Relaxed structures: Sn6GeSi5

One point defect at a time was put into Sn6GeSi5: Sn vacancy (site 3 of 6); Si interstitial; F interstitial. The perfect cell has 36 atoms. Its lattice was held, and the atoms relaxed.

Sn6GeSi5 (P3m1), relaxed in r2SCAN+rVV10:
{"group": "P3m1", "cell": {"a": 4.22, "c": 21.091}, "sites": [["Ge", "1a", 0, 0, 0.8162], ["Si", "1a", 0, 0, 0.3472], ["Si", "1a", 0, 0, 0.4598], ["Si", "1b", "1/3", "2/3", 0.2024], ["Si", "1b", "1/3", "2/3", 0.315], ["Si", "1b", "1/3", "2/3", 0.9842], ["Sn", "1a", 0, 0, 0.0261], ["Sn", "1a", 0, 0, 0.1603], ["Sn", "1a", 0, 0, 0.6918], ["Sn", "1b", "1/3", "2/3", 0.5017], ["Sn", "1b", "1/3", "2/3", 0.6347], ["Sn", "1b", "1/3", "2/3", 0.8605]]}

A neutral Sn vacancy (site 3 of 6) in Sn6GeSi5 (P3m1), 36-atom cell, spin-polarized, relaxed in r2SCAN:
{"group": "P31m", "cell": {"a": 7.34, "c": 21.151}, "sites": [["Ge", "3c", 0, 0.3249, 0.1896], ["Si", "1a", 0, 0, 0.0135], ["Si", "1a", 0, 0, 0.6847], ["Si", "1a", 0, 0, 0.7979], ["Si", "2b", "1/3", "2/3", 0.0202], ["Si", "2b", "1/3", "2/3", 0.6831], ["Si", "2b", "1/3", "2/3", 0.7963], ["Si", "3c", 0, 0.326, 0.5362], ["Si", "3c", 0, 0.3313, 0.6492], ["Sn", "1a", 0, 0, 0.1365], ["Sn", "1a", 0, 0, 0.4822], ["Sn", "2b", "1/3", "2/3", 0.1459], ["Sn", "2b", "1/3", "2/3", 0.3596], ["Sn", "2b", "1/3", "2/3", 0.495], ["Sn", "3c", 0, 0.2512, 0.3156], ["Sn", "3c", 0, 0.335, 0.84], ["Sn", "3c", 0, 0.337, 0.9755]]}

A neutral Sn vacancy (site 3 of 6) in Sn6GeSi5 (P3m1), 36-atom cell, spin-polarized, relaxed in PBEsol:
{"group": "P31m", "cell": {"a": 7.297, "c": 21.122}, "sites": [["Ge", "3c", 0, 0.324, 0.1913], ["Si", "1a", 0, 0, 0.0131], ["Si", "1a", 0, 0, 0.6837], ["Si", "1a", 0, 0, 0.7972], ["Si", "2b", "1/3", "2/3", 0.0205], ["Si", "2b", "1/3", "2/3", 0.6813], ["Si", "2b", "1/3", "2/3", 0.7949], ["Si", "3c", 0, 0.3234, 0.5357], ["Si", "3c", 0, 0.3304, 0.6493], ["Sn", "1a", 0, 0, 0.1365], ["Sn", "1a", 0, 0, 0.4793], ["Sn", "2b", "1/3", "2/3", 0.1466], ["Sn", "2b", "1/3", "2/3", 0.3604], ["Sn", "2b", "1/3", "2/3", 0.4955], ["Sn", "3c", 0, 0.2496, 0.318], ["Sn", "3c", 0, 0.3353, 0.8391], ["Sn", "3c", 0, 0.3377, 0.975]]}

A neutral Sn vacancy (site 3 of 6) in Sn6GeSi5 (P3m1), 36-atom cell, spin-polarized, relaxed in r2SCAN+rVV10:
{"group": "P31m", "cell": {"a": 7.31, "c": 21.091}, "sites": [["Ge", "3c", 0, 0.3248, 0.1901], ["Si", "1a", 0, 0, 0.0136], ["Si", "1a", 0, 0, 0.6847], ["Si", "1a", 0, 0, 0.798], ["Si", "2b", "1/3", "2/3", 0.0206], ["Si", "2b", "1/3", "2/3", 0.6828], ["Si", "2b", "1/3", "2/3", 0.7962], ["Si", "3c", 0, 0.3247, 0.5357], ["Si", "3c", 0, 0.331, 0.649], ["Sn", "1a", 0, 0, 0.1365], ["Sn", "1a", 0, 0, 0.4801], ["Sn", "2b", "1/3", "2/3", 0.1463], ["Sn", "2b", "1/3", "2/3", 0.3597], ["Sn", "2b", "1/3", "2/3", 0.4948], ["Sn", "3c", 0, 0.2504, 0.3159], ["Sn", "3c", 0, 0.3352, 0.8402], ["Sn", "3c", 0, 0.3374, 0.9756]]}

A neutral F interstitial in Sn6GeSi5 (P3m1), 36-atom cell, relaxed in r2SCAN:
{"group": "P31m", "cell": {"a": 7.34, "c": 21.151}, "sites": [["F", "1a", 0, 0, 0.9136], ["Ge", "3c", 0, 0.6663, 0.1831], ["Si", "3c", 0, 0.3334, 0.6857], ["Si", "3c", 0, 0.3358, 0.7976], ["Si", "3c", 0, 0.341, 0.015], ["Si", "3c", 0, 0.6665, 0.6528], ["Si", "3c", 0, 0.6667, 0.5406], ["Sn", "3c", 0, 0.3331, 0.1377], ["Sn", "3c", 0, 0.3333, 0.4989], ["Sn", "3c", 0, 0.3335, 0.3661], ["Sn", "3c", 0, 0.6669, 0.3068], ["Sn", "3c", 0, 0.6707, 0.8402], ["Sn", "3c", 0, 0.6782, 0.973]]}

A neutral F interstitial in Sn6GeSi5 (P3m1), 36-atom cell, relaxed in PBEsol:
{"group": "P31m", "cell": {"a": 7.297, "c": 21.122}, "sites": [["F", "1a", 0, 0, 0.9136], ["Ge", "3c", 0, 0.666, 0.183], ["Si", "3c", 0, 0.3333, 0.6855], ["Si", "3c", 0, 0.3361, 0.7974], ["Si", "3c", 0, 0.3423, 0.0145], ["Si", "3c", 0, 0.6665, 0.6534], ["Si", "3c", 0, 0.6667, 0.5412], ["Sn", "3c", 0, 0.3328, 0.1372], ["Sn", "3c", 0, 0.3333, 0.4994], ["Sn", "3c", 0, 0.3336, 0.3669], ["Sn", "3c", 0, 0.6671, 0.3066], ["Sn", "3c", 0, 0.6708, 0.8399], ["Sn", "3c", 0, 0.6794, 0.9725]]}

A neutral F interstitial in Sn6GeSi5 (P3m1), 36-atom cell, relaxed in r2SCAN+rVV10:
{"group": "P31m", "cell": {"a": 7.31, "c": 21.091}, "sites": [["F", "1a", 0, 0, 0.9129], ["Ge", "3c", 0, 0.6663, 0.1832], ["Si", "3c", 0, 0.3334, 0.6857], ["Si", "3c", 0, 0.3359, 0.7977], ["Si", "3c", 0, 0.3408, 0.0151], ["Si", "3c", 0, 0.6665, 0.6528], ["Si", "3c", 0, 0.6667, 0.5405], ["Sn", "3c", 0, 0.333, 0.1378], ["Sn", "3c", 0, 0.3333, 0.4988], ["Sn", "3c", 0, 0.3335, 0.3661], ["Sn", "3c", 0, 0.6669, 0.3066], ["Sn", "3c", 0, 0.6708, 0.8404], ["Sn", "3c", 0, 0.6777, 0.9731]]}
